Trigonal Mo4C3 from first principles

The starting structure is that of Nb4C3 (R3m), with Nb replaced by Mo.

The geometry is from PBEsol (420 eV cutoff) under symmetry constraints. Values from the machine-learned potential PET-OMat-S follow a separate relaxation.

Computing times, on virtual CPUs of a shared AMD EPYC server
Method | k-points | One run
PBEsol | 13×13×13 | 96 s on 1 CPU
r2SCAN | 13×13×13 | 2.4 min on 1 CPU
HSE06 | 11×11×11 | 1.8 min on 12 CPUs
HSE12 | 11×11×11 | 60 s on 12 CPUs
PET-OMat-S | n/a | under 1 s on 1 CPU
One run is the wall time to compute the 7-atom cell from scratch, at fixed geometry with those k-points, plus any analysis of its bands, orbitals and charges, which differs between methods.

The formation energy's elemental references include diamond-cubic C. The resistivity is only the part that phonons cause in a perfect, ordered crystal, by the Boltzmann equation with harmonic phonons and no thermal expansion. In tests, half of 74 compounds measured 1.1 to 2 times r2SCAN's value, or 1.2 to 2.1 times PBEsol's, in part from their defects. A quarter measured more, carbides often several times as much, and a few about a third less than was computed. With a mean free path under about 3 nm a real metal's resistivity begins to saturate. That is left out, and may be why PBEsol puts titanium's and vanadium's about 25% high. Vanadium's is 60% high in r2SCAN, which makes its coupling too strong. The mean over directions is the inverse of the mean conductivity, and is near a polycrystal's value.

Method | Formation energy (eV/atom) | Volume per atom (Å³) | Resistivity from phonons at 300 K (mean over directions), in μΩ cm | Bulk modulus (GPa)
PBEsol | −0.053 | 11.00 | 44.6 | 323
PET-OMat-S | −0.018 | 11.27 | n/a | 277

It has no band gap in PBEsol, and the states at the Fermi level are mainly Mo d. It has none in HSE06 or HSE12 either.

At 0 K, PBEsol finds no imaginary vibration in a supercell of 875 atoms.

The crystal is trigonal (R3m). Its primitive cell in POSCAR format:
Mo4C3
1.0
2.9965 0 0
-1.4983 -2.5951 0
0 1.73 -9.8989
C Mo
3 4
Direct
0.5056 0.0112 0.5168
0.9959 0.9918 0.9877
0.0844 0.1688 0.2531
0.3732 0.7464 0.1196
0.6213 0.2426 0.8639
0.2096 0.4193 0.6289
0.795 0.59 0.3849